Relaxed structures: Na2CdSnCl6

One point defect at a time was put into Na2CdSnCl6: Cd-on-Na antisite (site 2 of 2); Sn-on-Na antisite (site 2 of 2); Cu interstitial. The perfect cell has 30 atoms. Its lattice was held, and the atoms relaxed.

Na2CdSnCl6 (R3), relaxed in r2SCAN+D3(BJ):
{"group": "R3", "cell": {"a": 6.909, "c": 18.637}, "sites": [["Cd", "3a", 0, 0, 0.6963], ["Cl", "9b", 0.0026, 0.7039, 0.603], ["Cl", "9b", 0.0243, 0.3389, 0.765], ["Na", "3a", 0, 0, 0.0023], ["Na", "3a", 0, 0, 0.4973], ["Sn", "3a", 0, 0, 0.1997]]}

A neutral Cd-on-Na antisite (site 2 of 2) in Na2CdSnCl6 (R3), 30-atom cell, spin-polarized, relaxed in r2SCAN:
30
Lattice="6.9552 0 0 -3.4776 -6.0234 0 0 0 -18.7928" pbc="T T T"
Cl 4.522 -3.801 -17.566
Cl 1.402 -2.016 -17.566
Cl 4.508 -0.207 -17.566
Sn 0 -4.016 -16.339
Na 3.478 -2.008 -15.633
Cl -1.206 -5.925 -14.363
Cl 2.257 -4.106 -14.363
Cl -1.05 -2.016 -14.363
Cd 0 0 -13.143
Na 0 -4.016 -12.714
Cl 1.487 -5.764 -11.275
Cl -2.258 -4.429 -11.275
Cl 0.77 -1.853 -11.275
Sn 3.478 -2.008 -10.046
Cd 0 0 -9.509
Cl 2.745 -3.901 -8.234
Cl 5.483 -1.696 -8.234
Cl 2.205 -0.427 -8.234
Cd 0 -4.016 -6.899
Na 3.478 -2.008 -6.121
Cl 1.128 -5.818 -5.032
Cl -2.125 -4.091 -5.032
Cl 0.997 -2.138 -5.032
Sn 0 0 -3.684
Na 0 -4.016 -3.115
Cl 2.406 -4.025 -1.746
Cl 5.76 -1.927 -1.746
Cl 2.266 -0.071 -1.746
Cd 3.478 -2.008 -0.571
Na 0 0 -0.037

A neutral Cd-on-Na antisite (site 2 of 2) in Na2CdSnCl6 (R3), 30-atom cell, spin-polarized, relaxed in PBEsol:
30
Lattice="6.9441 0 0 -3.4721 -6.0138 0 0 0 -18.6031" pbc="T T T"
Na 0 0 -18.593
Cl 4.528 -3.766 -17.393
Cl 1.418 -2.039 -17.393
Cl 4.469 -0.209 -17.393
Sn 0 -4.009 -16.156
Na 3.472 -2.005 -15.456
Cl -1.213 -5.872 -14.232
Cl 2.219 -4.129 -14.232
Cl -1.006 -2.027 -14.232
Cd 0 0 -13.036
Na 0 -4.009 -12.52
Cl 1.498 -5.844 -11.187
Cl -2.338 -4.389 -11.187
Cl 0.84 -1.795 -11.187
Sn 3.472 -2.005 -9.951
Cd 0 0 -9.378
Cl 2.63 -3.902 -8.174
Cl 5.536 -1.786 -8.174
Cl 2.25 -0.327 -8.174
Cd 0 -4.009 -6.786
Na 3.472 -2.005 -6.041
Cl 1.139 -5.794 -4.991
Cl -2.115 -4.104 -4.991
Cl 0.976 -2.13 -4.991
Sn 0 0 -3.622
Na 0 -4.009 -3.067
Cl 2.439 -4.026 -1.737
Cl 5.74 -1.888 -1.737
Cl 2.238 -0.099 -1.737
Cd 3.472 -2.005 -0.568

A neutral Cd-on-Na antisite (site 2 of 2) in Na2CdSnCl6 (R3), 30-atom cell, spin-polarized, relaxed in r2SCAN+D3(BJ):
30
Lattice="6.9092 0 0 -3.4546 -5.9836 0 0 0 -18.6372" pbc="T T T"
Cl 4.476 -3.795 -17.411
Cl 1.385 -1.979 -17.411
Cl 4.503 -0.21 -17.411
Sn 0 -3.989 -16.206
Na 3.455 -1.995 -15.511
Cl -1.187 -5.902 -14.232
Cl 2.25 -4.061 -14.232
Cl -1.063 -2.005 -14.232
Cd 0 0 -13.026
Na 0 -3.989 -12.617
Cl 1.471 -5.704 -11.163
Cl -2.22 -4.405 -11.163
Cl 0.75 -1.858 -11.163
Sn 3.455 -1.995 -9.985
Cd 0 0 -9.401
Cl 2.718 -3.865 -8.148
Cl 5.443 -1.697 -8.148
Cl 2.203 -0.421 -8.148
Cd 0 -3.989 -6.895
Na 3.455 -1.995 -6.062
Cl 1.127 -5.776 -5.012
Cl -2.111 -4.071 -5.012
Cl 0.984 -2.12 -5.012
Sn 0 0 -3.656
Na 0 -3.989 -3.125
Cl 2.362 -3.994 -1.731
Cl 5.733 -1.941 -1.731
Cl 2.269 -0.048 -1.731
Cd 3.455 -1.995 -0.568
Na 0 0 -0.058

A neutral Sn-on-Na antisite (site 2 of 2) in Na2CdSnCl6 (R3), 30-atom cell, spin-polarized, relaxed in PBEsol:
30
Lattice="6.9441 0 0 -3.4721 -6.0138 0 0 0 -18.6031" pbc="T T T"
Na 0 0 -18.569
Cl 4.488 -3.78 -17.386
Cl 1.427 -1.997 -17.386
Cl 4.501 -0.237 -17.386
Sn 0 -4.009 -16.209
Na 3.472 -2.005 -15.464
Cl -1.198 -5.847 -14.305
Cl 2.191 -4.128 -14.305
Cl -0.993 -2.053 -14.305
Cd 0 0 -13.156
Na 0 -4.009 -12.554
Cl 1.479 -5.925 -11.327
Cl -2.399 -4.332 -11.327
Cl 0.919 -1.77 -11.327
Sn 3.472 -2.005 -9.876
Sn 0 0 -9.364
Cl 2.221 -3.714 -8.156
Cl 5.578 -2.233 -8.156
Cl 2.617 -0.067 -8.156
Cd 0 -4.009 -6.579
Na 3.472 -2.005 -6.092
Cl 1.127 -5.829 -4.911
Cl -2.14 -4.075 -4.911
Cl 1.013 -2.123 -4.911
Sn 0 0 -3.548
Na 0 -4.009 -3.002
Cl 2.425 -4.029 -1.701
Cl 5.749 -1.899 -1.701
Cl 2.243 -0.086 -1.701
Cd 3.472 -2.005 -0.543

A neutral Cu interstitial in Na2CdSnCl6 (R3), 30-atom cell, relaxed in r2SCAN:
31
Lattice="6.9552 0 0 -3.4776 -6.0234 0 0 0 -18.7928" pbc="T T T"
Cl 4.633 -3.798 -17.665
Cl 1.458 -2.121 -17.679
Cl 4.519 -0.21 -17.639
Sn 0.043 -4.053 -16.34
Na 3.509 -2.082 -15.69
Cl 2.219 -0.002 -14.485
Cl 2.332 -4.202 -14.384
Cl -1.033 -2.032 -14.414
Cd 0.032 -0.095 -13.014
Na -0.017 -4.16 -12.872
Cl 1.569 -5.56 -11.182
Cl -1.959 -4.901 -11.184
Cl 0.358 -2.107 -11.211
Sn 2.875 -2.608 -10.697
Cu 3.201 -0.198 -10.059
Na -0.019 -0.042 -9.149
Cl 2.284 -3.67 -8.269
Cl 5.688 -2.083 -8.026
Cl -0.976 -5.865 -7.925
Cd 0.055 -3.794 -6.763
Na 3.568 -1.906 -6.398
Cl 1.142 -5.659 -5.11
Cl 1.192 -2.156 -5.034
Cl -2.051 -3.888 -4.947
Sn -3.412 -5.925 -3.779
Na 0.071 -3.965 -3.075
Cl 2.531 -4.06 -1.832
Cl 5.812 -1.829 -1.83
Cl 2.276 -0.084 -1.84
Cd 3.542 -1.995 -0.647
Na 0.064 -0.024 -0.033

A neutral Cu interstitial in Na2CdSnCl6 (R3), 30-atom cell, relaxed in PBEsol:
31
Lattice="6.9441 0 0 -3.4721 -6.0138 0 0 0 -18.6031" pbc="T T T"
Na 0.068 -0.017 -18.592
Cl 4.65 -3.755 -17.495
Cl 1.476 -2.132 -17.503
Cl 4.487 -0.208 -17.47
Sn 0.049 -4.039 -16.158
Na 3.507 -2.067 -15.513
Cl -1.278 -5.961 -14.371
Cl -0.978 -2.017 -14.304
Cl 2.315 -4.214 -14.236
Cd 0.038 -0.09 -12.874
Na -0.02 -4.152 -12.728
Cl -1.971 -4.892 -11.054
Cl 0.371 -2.084 -11.114
Cl 1.582 -5.528 -11.041
Sn 2.882 -2.638 -10.564
Cu 3.192 -0.198 -10.006
Na -0.024 -0.064 -8.983
Cl 2.259 -3.654 -8.164
Cl 5.619 -2.159 -8.016
Cl -0.925 -5.889 -7.873
Cd 0.02 -3.796 -6.709
Na 3.572 -1.909 -6.29
Cl 1.17 -5.62 -5.08
Cl 1.133 -2.132 -5.013
Cl -2.027 -3.917 -4.906
Sn -3.412 -5.928 -3.717
Na 0.075 -3.961 -3.028
Cl 2.554 -4.045 -1.812
Cl 5.79 -1.79 -1.83
Cl 2.253 -0.109 -1.833
Cd 3.538 -1.985 -0.64

A neutral Cu interstitial in Na2CdSnCl6 (R3), 30-atom cell, relaxed in r2SCAN+D3(BJ):
31
Lattice="6.9092 0 0 -3.4546 -5.9836 0 0 0 -18.6372" pbc="T T T"
Cl 4.59 -3.787 -17.519
Cl 1.437 -2.094 -17.526
Cl 4.509 -0.215 -17.487
Sn 0.044 -4.028 -16.196
Na 3.485 -2.069 -15.571
Cl 2.321 -4.166 -14.272
Cl -1.043 -2.019 -14.291
Cl 2.217 -0.025 -14.339
Cd 0.033 -0.092 -12.894
Na -0.019 -4.121 -12.765
Cl 1.559 -5.502 -11.085
Cl -1.943 -4.844 -11.068
Cl 0.344 -2.085 -11.103
Sn 2.873 -2.585 -10.643
Cu 3.184 -0.194 -9.956
Na -0.02 -0.037 -9.068
Cl 2.277 -3.65 -8.211
Cl 5.64 -2.073 -7.986
Cl -1.001 -5.839 -7.837
Cd 0.058 -3.768 -6.716
Na 3.545 -1.904 -6.357
Cl 1.123 -5.645 -5.071
Cl 1.208 -2.155 -4.988
Cl -2.038 -3.835 -4.904
Sn -3.387 -5.89 -3.758
Na 0.073 -3.945 -3.062
Cl 2.499 -4.041 -1.819
Cl 5.788 -1.826 -1.825
Cl 2.268 -0.071 -1.825
Cd 3.522 -1.985 -0.645
Na 0.063 -0.026 -0.042
